Relaxed structures: KCd4P3

Biaxial strain was applied to KCd4P3 in the (0001) plane. Positive strain is tensile. The atoms and the rest of the lattice relaxed, so that the only stress is the imposed one.

KCd4P3 (R-3m), relaxed in PBEsol (our DFT code):
{"group": "R-3m", "cell": {"a": 4.328, "c": 35.112}, "sites": [["Cd", "6c", 0, 0, 0.0897], ["Cd", "6c", 0, 0, 0.302], ["K", "3b", 0, 0, 0.5], ["P", "3a", 0, 0, 0], ["P", "6c", 0, 0, 0.229]]}

KCd4P3 (R-3m), relaxed in PBEsol+D3(BJ) (SIESTA):
{"group": "R-3m", "cell": {"a": 4.288, "c": 34.062}, "sites": [["Cd", "6c", 0, 0, 0.0898], ["Cd", "6c", 0, 0, 0.3012], ["K", "3b", 0, 0, 0.5], ["P", "3a", 0, 0, 0], ["P", "6c", 0, 0, 0.2263]]}

KCd4P3 (R-3m), -3% biaxial strain in the (0001) plane, relaxed in PBEsol (our DFT code):
{"group": "R-3m", "cell": {"a": 4.199, "c": 35.905}, "sites": [["Cd", "6c", 0, 0, 0.0893], ["Cd", "6c", 0, 0, 0.3007], ["K", "3b", 0, 0, 0.5], ["P", "3a", 0, 0, 0], ["P", "6c", 0, 0, 0.2286]]}

KCd4P3 (R-3m), -3% biaxial strain in the (0001) plane, relaxed in PBEsol+D3(BJ) (SIESTA):
{"group": "R-3m", "cell": {"a": 4.159, "c": 34.947}, "sites": [["Cd", "6c", 0, 0, 0.0889], ["Cd", "6c", 0, 0, 0.2999], ["K", "3b", 0, 0, 0.5], ["P", "3a", 0, 0, 0], ["P", "6c", 0, 0, 0.2261]]}

KCd4P3 (R-3m), -1.5% biaxial strain in the (0001) plane, relaxed in PBEsol (our DFT code):
{"group": "R-3m", "cell": {"a": 4.263, "c": 35.515}, "sites": [["Cd", "6c", 0, 0, 0.0896], ["Cd", "6c", 0, 0, 0.3014], ["K", "3b", 0, 0, 0.5], ["P", "3a", 0, 0, 0], ["P", "6c", 0, 0, 0.2288]]}

KCd4P3 (R-3m), -1.5% biaxial strain in the (0001) plane, relaxed in PBEsol+D3(BJ) (SIESTA):
{"group": "R-3m", "cell": {"a": 4.224, "c": 34.506}, "sites": [["Cd", "6c", 0, 0, 0.0893], ["Cd", "6c", 0, 0, 0.3005], ["K", "3b", 0, 0, 0.5], ["P", "3a", 0, 0, 0], ["P", "6c", 0, 0, 0.2263]]}

KCd4P3 (R-3m), +1.5% biaxial strain in the (0001) plane, relaxed in PBEsol (our DFT code):
{"group": "R-3m", "cell": {"a": 4.393, "c": 34.644}, "sites": [["Cd", "6c", 0, 0, 0.0894], ["Cd", "6c", 0, 0, 0.303], ["K", "3b", 0, 0, 0.5], ["P", "3a", 0, 0, 0], ["P", "6c", 0, 0, 0.2292]]}

KCd4P3 (R-3m), +1.5% biaxial strain in the (0001) plane, relaxed in PBEsol+D3(BJ) (SIESTA):
{"group": "R-3m", "cell": {"a": 4.352, "c": 33.576}, "sites": [["Cd", "6c", 0, 0, 0.0899], ["Cd", "6c", 0, 0, 0.302], ["K", "3b", 0, 0, 0.5], ["P", "3a", 0, 0, 0], ["P", "6c", 0, 0, 0.2264]]}

KCd4P3 (R-3m), +3% biaxial strain in the (0001) plane, relaxed in PBEsol (our DFT code):
{"group": "R-3m", "cell": {"a": 4.458, "c": 34.223}, "sites": [["Cd", "6c", 0, 0, 0.0894], ["Cd", "6c", 0, 0, 0.3036], ["K", "3b", 0, 0, 0.5], ["P", "3a", 0, 0, 0], ["P", "6c", 0, 0, 0.2293]]}

KCd4P3 (R-3m), +3% biaxial strain in the (0001) plane, relaxed in r2SCAN (our DFT code):
{"group": "R-3m", "cell": {"a": 4.498, "c": 34.824}, "sites": [["Cd", "6c", 0, 0, 0.0908], ["Cd", "6c", 0, 0, 0.3029], ["K", "3b", 0, 0, 0.5], ["P", "3a", 0, 0, 0], ["P", "6c", 0, 0, 0.2295]]}

KCd4P3 (R-3m), +3% biaxial strain in the (0001) plane, relaxed in PBEsol+D3(BJ) (SIESTA):
{"group": "R-3m", "cell": {"a": 4.417, "c": 33.084}, "sites": [["Cd", "6c", 0, 0, 0.0902], ["Cd", "6c", 0, 0, 0.3028], ["K", "3b", 0, 0, 0.5], ["P", "3a", 0, 0, 0], ["P", "6c", 0, 0, 0.2263]]}

KCd4P3 (R-3m), +3% biaxial strain in the (0001) plane, other dimensions held, relaxed in PBEsol (our DFT code):
{"group": "R-3m", "cell": {"a": 4.458, "c": 35.112}, "sites": [["Cd", "6c", 0, 0, 0.0886], ["Cd", "6c", 0, 0, 0.3036], ["K", "3b", 0, 0, 0.5], ["P", "3a", 0, 0, 0], ["P", "6c", 0, 0, 0.2308]]}

KCd4P3 (R-3m), +3% biaxial strain in the (0001) plane, other dimensions held, relaxed in PBEsol+D3(BJ) (SIESTA):
{"group": "R-3m", "cell": {"a": 4.417, "c": 34.062}, "sites": [["Cd", "6c", 0, 0, 0.0891], ["Cd", "6c", 0, 0, 0.3027], ["K", "3b", 0, 0, 0.5], ["P", "3a", 0, 0, 0], ["P", "6c", 0, 0, 0.228]]}
